Hexagonal NaMg2O2I from first principles

NaMg2O2I was derived from NaHg2O2I (P6222) by replacing Hg by Mg.

How was it computed?
PBEsol: plane-wave DFT (VASP), gave the structure
HSE06@PBE: hybrid DFT (GPAW), at the PBEsol geometry
MACE-MPA-0+D3(BJ): machine-learned potential, relaxed for itself

Computing times, on virtual CPUs of a shared server
Method | k-points | One run
PBEsol (VASP) | 4×4×2 | not given
HSE06@PBE (GPAW) | 2×2×1 | 99 s on 4 CPUs
MACE-MPA-0+D3(BJ) | n/a | under 1 s on 1 CPU
One run is the wall time to compute the 18-atom cell from scratch, at fixed geometry with those k-points, plus any analysis of its bands, orbitals and charges, which differs between methods.

Spin-orbit coupling is left out of the properties listed below, though the crystal holds I. The formation energy's elemental references include the I2 molecule.

What does the calculation predict?
Band gap (eV): PBEsol gives 2.39, HSE06@PBE gives 3.98
Formation energy (eV/atom): PBEsol gives −1.777, MACE-MPA-0+D3(BJ) gives −1.855
Volume per atom (Å³): PBEsol gives 18.91, MACE-MPA-0+D3(BJ) gives 19.23
Harmonic-mean electron mass (m_e): PBEsol gives 0.271
Harmonic-mean hole mass (m_e): PBEsol gives 0.99

In PBEsol the gap is direct; the valence edge is mainly O p.

What is known of its stability?
At 0 K, MACE-MPA-0+D3(BJ) finds it unstable, with imaginary vibration at the zone centre (down to 35i cm⁻¹).

Where are the atoms?
data_NaMg2O2I
_symmetry_space_group_name_H-M 'P6222'
_symmetry_Int_Tables_number 180
_cell_length_a 6.361
_cell_length_b 6.361
_cell_length_c 9.712
_cell_angle_alpha 90
_cell_angle_beta 90
_cell_angle_gamma 120
loop_
_atom_site_label
_atom_site_fract_x
_atom_site_fract_y
_atom_site_fract_z
O1 0.164 0.328 0
Na1 0 0 0.1667
I1 0.5 0 0
Mg1 0.5 0 0.3105

Na has 4 I at 3.57 and 4 O at 2.43 Å; Mg has 3 I at 3.02 to 3.19 and 2 O at 1.86 Å.